Computed properties of BaMg2AgIn (I4mm)

This crystal was modelled from BaMg2AgZn (I4mm) by replacing Zn by In.

Method
Structure relaxed by r2SCAN in our DFT code. Relaxed separately: the hybrid HSE06 (our DFT code).

Computing times, on virtual CPUs of a shared AMD EPYC server
Method | k-points | One run
r2SCAN (our DFT code) | 9×9×9 | 64 s on 1 CPU
r2SCAN+SOC (our DFT code) | 9×9×9 | 2.5 min on 1 CPU
HISS+SOC (our DFT code) | 7×7×7 | 3.7 min on 16 CPUs
HSE06 (our DFT code) | 7×7×7 | 1.8 min on 6 CPUs
One run is the wall time to compute the 5-atom cell from scratch, at fixed geometry with those k-points, plus any analysis of its bands, orbitals and charges, which differs between methods.

The plasma energy is the unscreened one, from the bands' slopes on the Fermi surface, which was sampled on a fine grid of its own, and not on the k-mesh. It is not the plasmon's energy, which is shifted by transitions between bands. Among metals that have been measured, Drude fits to optical data mostly come within 10% of such values for simple and noble metals. They are up to about 40% lower for transition metals and their compounds, and lower still for strongly correlated ones. The mean over directions is a root mean square. The product ρλ of resistivity and mean free path follows from the Fermi surface alone, which was sampled on a fine grid of its own, and not on the k-mesh. It assumes one mean free path λ for all electrons, and gives neither ρ nor λ by itself. The smaller it is, the less resistivity a thin film's or wire's surfaces add. As a guide to real films it is rough: among metals that have been measured, fits to resistivity against thickness match it for some, and are larger for most, at times tenfold. The mean over directions is a harmonic one, and can be far from the value in any one direction: here the values in the basal plane and along c differ by a factor of up to 1.7. HSE06 tends to make a metal's bands too wide and its moments too large, so a GGA is often nearer to measurement.

Properties
Property | r2SCAN | HSE06
Formation energy (eV/atom) | −0.286 | −0.265
Volume per atom (Å³) | 28.43 | 28.88
Drude plasma energy (mean over directions), in eV | 4.70 | n/a
Resistivity times mean free path, ρλ (mean over directions), in 10⁻¹⁶ Ω m² | 13.1 | n/a

It has no band gap in r2SCAN. It has none in HISS+SOC or HSE06 either. LDA in the program GPAW disagrees on the volume per atom, giving 26.23 Å³.

Stability
At 0 K, PBEsol in the program VASP finds no imaginary vibration at the zone centre, though the machine-learned potential PET-OMat-S finds almost no stiffness against one strain.

Structure
The crystal is tetragonal (I4mm). Its primitive cell in POSCAR format:
BaMg2AgIn
1.0
-4.7508 0 0
0 4.7508 0
2.3754 -2.3754 -6.2987
Mg In Ag Ba
2 1 1 1
Direct
0.7483 0.2483 0.4965
0.2483 0.7483 0.4965
0.3907 0.3907 0.7814
0.6197 0.6197 0.2395
0.0033 0.0033 0.0065